Relaxed structures: PbHgSSe

In PbHgSSe, every Hg atom was replaced by Mg, Zn or Cd. Each began in the structure of PbHgSSe, and the atoms and the lattice relaxed within its symmetry.

PbHgSSe (R-3m), unstable to distortion according to a learned potential, relaxed in PBEsol (VASP):
{"group": "R-3m", "cell": {"a": 4.103, "c": 39.713}, "sites": [["Hg", "6c", 0, 0, 0.1269], ["Pb", "6c", 0, 0, 0.3804], ["S", "6c", 0, 0, 0.2439], ["Se", "3a", 0, 0, 0], ["Se", "3b", 0, 0, 0.5]]}

PbMgSSe (R-3m), relaxed in PBEsol (VASP):
{"group": "R-3m", "cell": {"a": 3.981, "c": 39.965}, "sites": [["Mg", "6c", 0, 0, 0.128], ["Pb", "6c", 0, 0, 0.3813], ["S", "6c", 0, 0, 0.2392], ["Se", "3a", 0, 0, 0], ["Se", "3b", 0, 0, 0.5]]}

PbZnSSe (R-3m), unstable to distortion according to a learned potential, relaxed in PBEsol (VASP):
{"group": "R-3m", "cell": {"a": 3.9, "c": 39.381}, "sites": [["Pb", "6c", 0, 0, 0.3829], ["S", "6c", 0, 0, 0.2366], ["Se", "3a", 0, 0, 0], ["Se", "3b", 0, 0, 0.5], ["Zn", "6c", 0, 0, 0.1289]]}

PbCdSSe (R-3m), relaxed in PBEsol (VASP):
{"group": "R-3m", "cell": {"a": 4.068, "c": 39.925}, "sites": [["Cd", "6c", 0, 0, 0.1268], ["Pb", "6c", 0, 0, 0.3804], ["S", "6c", 0, 0, 0.2423], ["Se", "3a", 0, 0, 0], ["Se", "3b", 0, 0, 0.5]]}

PbCdSSe (R-3m), held on the lattice of PbHgSSe, relaxed in r2SCAN (VASP):
{"group": "R-3m", "cell": {"a": 4.152, "c": 40.206}, "sites": [["Cd", "6c", 0, 0, 0.1269], ["Pb", "6c", 0, 0, 0.3803], ["S", "6c", 0, 0, 0.2424], ["Se", "3a", 0, 0, 0], ["Se", "3b", 0, 0, 0.5]]}

PbCdSSe (R-3m), held on the lattice of PbHgSSe, relaxed in PBEsol (VASP):
{"group": "R-3m", "cell": {"a": 4.103, "c": 39.713}, "sites": [["Cd", "6c", 0, 0, 0.1268], ["Pb", "6c", 0, 0, 0.3804], ["S", "6c", 0, 0, 0.2423], ["Se", "3a", 0, 0, 0], ["Se", "3b", 0, 0, 0.5]]}
